Relaxed structures: YPd2Al

In YPd2Al, every Pd atom was replaced by Cu, Zn or Pt. Each began in the structure of YPd2Al, and the atoms and the lattice relaxed within its symmetry.

YPd2Al (R-3m), relaxed in PBEsol (our DFT code):
{"group": "R-3m", "cell": {"a": 4.36, "c": 13.375}, "sites": [["Al", "3b", 0, 0, 0.5], ["Pd", "6c", 0, 0, 0.2154], ["Y", "3a", 0, 0, 0]]}

YPd2Al (R-3m), relaxed in SCAN (VASP):
{"group": "R-3m", "cell": {"a": 4.335, "c": 13.733}, "sites": [["Al", "3b", 0, 0, 0.5], ["Pd", "6c", 0, 0, 0.2128], ["Y", "3a", 0, 0, 0]]}

YPd2Al (R-3m), relaxed in optB88-vdW (CP2K):
{"group": "R-3m", "cell": {"a": 4.407, "c": 13.543}, "sites": [["Al", "3b", 0, 0, 0.5], ["Pd", "6c", 0, 0, 0.2171], ["Y", "3a", 0, 0, 0]]}

YCu2Al (R-3m), relaxed in PBEsol (our DFT code) (doubtful: two programs disagree under PBEsol):
{"group": "R-3m", "cell": {"a": 4.268, "c": 12.854}, "sites": [["Al", "3b", 0, 0, 0.5], ["Cu", "6c", 0, 0, 0.2128], ["Y", "3a", 0, 0, 0]]}

YCu2Al (R-3m), relaxed in SCAN (VASP):
{"group": "R-3m", "cell": {"a": 4.202, "c": 13.613}, "sites": [["Al", "3b", 0, 0, 0.5], ["Cu", "6c", 0, 0, 0.2054], ["Y", "3a", 0, 0, 0]]}

YCu2Al (R-3m), relaxed in optB88-vdW (CP2K):
{"group": "R-3m", "cell": {"a": 4.369, "c": 12.74}, "sites": [["Al", "3b", 0, 0, 0.5], ["Cu", "6c", 0, 0, 0.2188], ["Y", "3a", 0, 0, 0]]}

YZn2Al (R-3m), relaxed in PBEsol (our DFT code):
{"group": "R-3m", "cell": {"a": 4.229, "c": 14.613}, "sites": [["Al", "3b", 0, 0, 0.5], ["Y", "3a", 0, 0, 0], ["Zn", "6c", 0, 0, 0.2161]]}

YZn2Al (R-3m), relaxed in SCAN (VASP):
{"group": "R-3m", "cell": {"a": 4.205, "c": 14.932}, "sites": [["Al", "3b", 0, 0, 0.5], ["Y", "3a", 0, 0, 0], ["Zn", "6c", 0, 0, 0.2145]]}

YZn2Al (R-3m), relaxed in optB88-vdW (CP2K):
{"group": "R-3m", "cell": {"a": 4.285, "c": 14.899}, "sites": [["Al", "3b", 0, 0, 0.5], ["Y", "3a", 0, 0, 0], ["Zn", "6c", 0, 0, 0.2191]]}

YPt2Al (R-3m), relaxed in SCAN (VASP):
{"group": "R-3m", "cell": {"a": 4.26, "c": 14.314}, "sites": [["Al", "3b", 0, 0, 0.5], ["Pt", "6c", 0, 0, 0.2111], ["Y", "3a", 0, 0, 0]]}

YPt2Al (R-3m), relaxed in optB88-vdW (CP2K):
{"group": "R-3m", "cell": {"a": 4.358, "c": 14.006}, "sites": [["Al", "3b", 0, 0, 0.5], ["Pt", "6c", 0, 0, 0.2154], ["Y", "3a", 0, 0, 0]]}

YZn2Al (R-3m), held on the lattice of YPd2Al, relaxed in r2SCAN (our DFT code):
{"group": "R-3m", "cell": {"a": 4.383, "c": 13.584}, "sites": [["Al", "3b", 0, 0, 0.5], ["Y", "3a", 0, 0, 0], ["Zn", "6c", 0, 0, 0.2211]]}

YZn2Al (R-3m), held on the lattice of YPd2Al, relaxed in PBEsol (our DFT code):
{"group": "R-3m", "cell": {"a": 4.36, "c": 13.375}, "sites": [["Al", "3b", 0, 0, 0.5], ["Y", "3a", 0, 0, 0], ["Zn", "6c", 0, 0, 0.2235]]}

YZn2Al (R-3m), held on the lattice of YPd2Al, relaxed in SCAN (VASP):
{"group": "R-3m", "cell": {"a": 4.335, "c": 13.732}, "sites": [["Al", "3b", 0, 0, 0.5], ["Y", "3a", 0, 0, 0], ["Zn", "6c", 0, 0, 0.219]]}

YZn2Al (R-3m), held on the lattice of YPd2Al, relaxed in optB88-vdW (CP2K):
{"group": "R-3m", "cell": {"a": 4.407, "c": 13.548}, "sites": [["Al", "3b", 0, 0, 0.5], ["Y", "3a", 0, 0, 0], ["Zn", "6c", 0, 0, 0.2258]]}
